Au3ZnAl2 (P4/mmm)

Au3ZnAl2 was built from Ni3ZnAl2 (P4/mmm) by replacing Ni by Au.

How was it computed?
Our DFT code relaxed the cell in r2SCAN, with our DFT code's soft PAW datasets, plane waves to 500 eV, Gaussian smearing of 0.1 eV. A copy was also relaxed with the hybrid HSE06 (our DFT code).

Computing times, on virtual CPUs of a shared AMD EPYC server
Method | k-points | One run
r2SCAN (our DFT code) | 13×13×4 | 40 s on 1 CPU
r2SCAN+rVV10 (our DFT code) | 13×13×4 | 22 s on 1 CPU
HISS (our DFT code) | 11×11×3 | 33 s on 4 CPUs
HSE06 (our DFT code) | 11×11×3 | 31 s on 4 CPUs
One run is the wall time to compute the 6-atom cell from scratch, at fixed geometry with those k-points, plus any analysis of its bands, orbitals and charges, which differs between methods.

A machine-learned potential finds that this structure, once disturbed, distorts and gains at least 34 meV per atom. The plasma energy is the unscreened one, from the bands' slopes on the Fermi surface, which was sampled on a fine grid of its own, and not on the k-mesh. It is not the plasmon's energy, which is shifted by transitions between bands. Among metals that have been measured, Drude fits to optical data mostly come within 10% of such values for simple and noble metals. They are up to about 40% lower for transition metals and their compounds, and lower still for strongly correlated ones. The mean over directions is a root mean square. Spin-orbit coupling can matter with Au: in tests on metals with 5d elements, it lowered the plasma energy by 5% typically and 17% at most. The product ρλ of resistivity and mean free path follows from the Fermi surface alone, which was sampled on a fine grid of its own, and not on the k-mesh. It assumes one mean free path λ for all electrons, and gives neither ρ nor λ by itself. The smaller it is, the less resistivity a thin film's or wire's surfaces add. As a guide to real films it is rough: among metals that have been measured, fits to resistivity against thickness match it for some, and are larger for most, at times tenfold. The mean over directions is a harmonic one, and can be far from the value in any one direction: here the values in the basal plane and along c differ by a factor of up to 1.6. Spin-orbit coupling can matter with Au: in tests on W and Pt, it raised ρλ by 10 to 25%. HSE06 tends to make a metal's bands too wide and its moments too large, so a GGA is often nearer to measurement.

Where are the atoms?
The crystal is tetragonal, P4/mmm (No. 123), with a = 3.294 Å, c = 8.815 Å. Its sites are Al 2h (1/2, 1/2, 0.169); Au 1a (0, 0, 0), 2g (0, 0, 0.330); Zn 1d (1/2, 1/2, 1/2).

What does the calculation predict?
Property | r2SCAN | HSE06
Formation energy (eV/atom) | −0.256 | −0.276
Volume per atom (Å³) | 15.94 | 16.03
Drude plasma energy (mean over directions), in eV | 7.59 | n/a
Resistivity times mean free path, ρλ (mean over directions), in 10⁻¹⁶ Ω m² | 11.4 | n/a

It has no band gap in r2SCAN. It has none in HISS or HSE06 either. GAM in the program VASP disagrees on the formation energy, giving −0.106 eV/atom.

What is known of its stability?
At 0 K, PBEsol in our DFT code finds no imaginary vibration at the zone centre, though the machine-learned potential MACE-MPA-0 finds it unstable, with imaginary vibration in a supercell of 24 atoms (down to 26i cm⁻¹).